Crystal record: InGa5P2Sb4 (P3m1)

This crystal was derived from InGa5P2As4 (P3m1; itself made from GaAs by substitution) by replacing As by Sb.

Method
r2SCAN: meta-GGA DFT (VASP), gave the structure
PBEsol: plane-wave DFT (VASP), relaxed for itself
MACE-MPA-0: machine-learned potential, relaxed for itself
N12: plane-wave DFT (VASP), relaxed for itself

Computing times, on virtual CPUs of a shared Intel Xeon server
Method | k-points | One run
r2SCAN (VASP) | 9×9×2 | not given
PBEsol (VASP) | 9×9×2 | not given
N12 (VASP) | 9×9×2 | not given
rSCAN (GPAW) | 9×9×2 | 6.9 min on 8 CPUs
HSE06 (VASP) | 8×8×2 | not given
MACE-MPA-0 | n/a | under 1 s on 1 CPU
One run is the wall time to compute the 12-atom cell from scratch, at fixed geometry with those k-points, plus any analysis of its bands, orbitals and charges, which differs between methods. HSE06 (VASP) takes its exact exchange from every second k-point along each axis.

The formation energy's elemental references include orthorhombic P. N12 is a nonseparable gradient functional of the Minnesota family, fitted to molecules and solids.

Properties
Property | Method and value
Formation energy (eV/atom) | r2SCAN gives −0.212, PBEsol gives −0.103, MACE-MPA-0 gives −0.159, N12 gives −0.110
Volume per atom (Å³) | r2SCAN gives 26.86, PBEsol gives 26.53, MACE-MPA-0 gives 27.82, N12 gives 26.42
Bulk modulus (GPa) | MACE-MPA-0 gives 53

It has no band gap in r2SCAN. It has none in HSE06 either.

Stability
At 0 K, MACE-MPA-0 finds no imaginary vibration in a supercell of 48 atoms.

Structure
The crystal is trigonal, P3m1 (No. 156), with a = 4.213 Å, c = 20.966 Å. Its sites are P 1b (1/3, 2/3, 0.3007), 1a (0, 0, 0.4475); Ga 1a (0, 0, 0.3336), 1b (1/3, 2/3, 0.1875), 1a (0, 0, 0.6517), 1b (1/3, 2/3, 0.4791), 1a (0, 0, 0.0155); Sb 1a (0, 0, 0.1416), 1b (1/3, 2/3, 0.6068), 1a (0, 0, 0.7776), 1b (1/3, 2/3, 0.9701); In 1b (1/3, 2/3, 0.8363). In has 4 Sb at 2.73 to 2.80 Å.